ScCa2TaO6 (Pmm2)

ScCa2TaO6 was derived from ScPb2TaO6 (Pmm2; itself made from PbTiO3 by substitution) by replacing Pb by Ca.

PBE: plane-wave DFT (VASP), gave the structure
MACE-MPA-0: machine-learned potential, relaxed for itself
LAK: meta-GGA DFT (VASP), at the PBE geometry

Computing times, on virtual CPUs of a shared server
Method | k-points | One run
PBE (VASP) | 6×3×6 | 3.4 min on 1 CPU
LAK (VASP) | 6×3×6 | 5.9 min on 2 CPUs
MACE-MPA-0 | n/a | under 1 s on 1 CPU
One run is the wall time to compute the 10-atom cell from scratch, at fixed geometry with those k-points, plus any analysis of its bands, orbitals and charges, which differs between methods.

A machine-learned potential finds that this structure, once disturbed, distorts and gains at least 79 meV per atom.

Property | Method and value
Band gap (eV) | PBE gives 2.91, LAK gives 3.50
Formation energy (eV/atom) | PBE gives −3.087, MACE-MPA-0 gives −3.230
Volume per atom (Å³) | PBE gives 13.54, MACE-MPA-0 gives 13.61
Bulk modulus (GPa) | MACE-MPA-0 gives 103
Harmonic-mean electron mass (m_e) | PBE gives 0.922

In PBE the gap is indirect; the valence edge is mainly O p; the conduction edge is mainly Ta d.

At 0 K, MACE-MPA-0 finds it unstable, with imaginary vibration in a supercell of 40 atoms (down to 177i cm⁻¹).

The crystal is orthorhombic (Pmm2). Its primitive cell in extended XYZ format, in Å:
10
Lattice="0 3.9937 0 0 0 8.0603 4.2069 0 0" pbc="T T T"
O 2.21 1.997 6.131
O 2.235 0 0
O 0.04 1.997 0
O 2.21 1.997 1.929
O 2.028 0 4.03
O 4.022 1.997 4.03
Sc 1.8 1.997 4.03
Ta 1.91 1.997 0
Ca 3.593 0 5.754
Ca 3.593 0 2.306

Ca has 6 O at 2.33 to 2.68 Å; Sc has 6 O at 1.99 to 2.22 Å; Ta has 6 O at 1.87 to 2.34 Å.